Ta4GeSi (P4/mcc)

The starting structure is a calculated one from the Alexandria database (agm003753886).

Method
We optimised the atoms and lattice with plane-wave r2SCAN in our DFT code, keeping the symmetry. We then ran the hybrid HSE06 (our DFT code) and r2SCAN+SOC (our DFT code) on the result. For comparison we relaxed it with PBEsol (our DFT code).

Computing times, on virtual CPUs of a shared AMD EPYC server
Method | k-points | One run
r2SCAN (our DFT code) | 5×5×6 | 39 s on 1 CPU
r2SCAN (VASP) | 5×5×6 | not given
PBEsol (our DFT code) | 5×5×6 | 28 s on 1 CPU
r2SCAN+SOC (our DFT code) | 5×5×6 | 55 s on 2 CPUs
HSE06 (our DFT code) | 5×5×6 | 42 s on 6 CPUs
One run is the wall time to compute the 12-atom cell from scratch, at fixed geometry with those k-points, plus any analysis of its bands, orbitals and charges, which differs between methods.

HSE06 tends to make a metal's bands too wide and its moments too large, so a GGA is often nearer to measurement. The density of states is a broadened average over interpolated bands, and can be 20% or more from the value at the Fermi level itself.

Structure
The crystal is tetragonal (P4/mcc). Its primitive cell in POSCAR format:
Ta4GeSi
1.0
6.1904 0 0
0 6.1904 0
0 0 5.1278
Si Ge Ta
2 2 8
Direct
0.5 0.5 0.25
0.5 0.5 0.75
0 0 0.25
0 0 0.75
0.1687 0.3434 0
0.8313 0.6566 0
0.6566 0.1687 0
0.3434 0.8313 0
0.1687 0.6566 0.5
0.8313 0.3434 0.5
0.6566 0.8313 0.5
0.3434 0.1687 0.5

Stability
At 0 K, PBEsol finds no imaginary vibration at the zone centre.

Properties
Property | Method and value
Formation energy (eV/atom) | r2SCAN gives −0.473, PBEsol gives −0.475
Volume per atom (Å³) | r2SCAN gives 16.38, PBEsol gives 16.16
Bulk modulus (GPa) | PBEsol gives 221
Density of states within 0.4 eV of E_F (states/eV per atom) | r2SCAN gives 0.55, HSE06 gives 0.45, PBEsol gives 0.59, r2SCAN+SOC gives 0.49
Shear modulus (GPa) | PBEsol gives 107
Debye temperature from elasticity (K) | PBEsol gives 362
Highest phonon at Γ (cm⁻¹) | PBEsol gives 431

It has no band gap in r2SCAN, and the states at the Fermi level are mainly Ta d. It has none in HSE06 either.